Relaxed structures: ZnO

In ZnO, every O atom was replaced by S, Se or Te. Each began in the structure of ZnO, and the atoms and the lattice relaxed within its symmetry.

ZnO (Fm-3m), relaxed in TM (VASP):
{"group": "Fm-3m", "cell": {"a": 4.295}, "sites": [["O", "4b", 0, 0, 0.5], ["Zn", "4a", 0, 0, 0]]}

ZnSe (Fm-3m), unstable to distortion according to a learned potential, relaxed in TM (VASP):
{"group": "Fm-3m", "cell": {"a": 5.276}, "sites": [["Se", "4b", 0, 0, 0.5], ["Zn", "4a", 0, 0, 0]]}

ZnSe (Fm-3m), unstable to distortion according to a learned potential, relaxed in WC (SIESTA):
{"group": "Fm-3m", "cell": {"a": 5.324}, "sites": [["Se", "4b", 0, 0, 0.5], ["Zn", "4a", 0, 0, 0]]}

ZnTe (Fm-3m), unstable to distortion according to a learned potential, relaxed in TM (VASP):
{"group": "Fm-3m", "cell": {"a": 5.651}, "sites": [["Te", "4b", 0, 0, 0.5], ["Zn", "4a", 0, 0, 0]]}
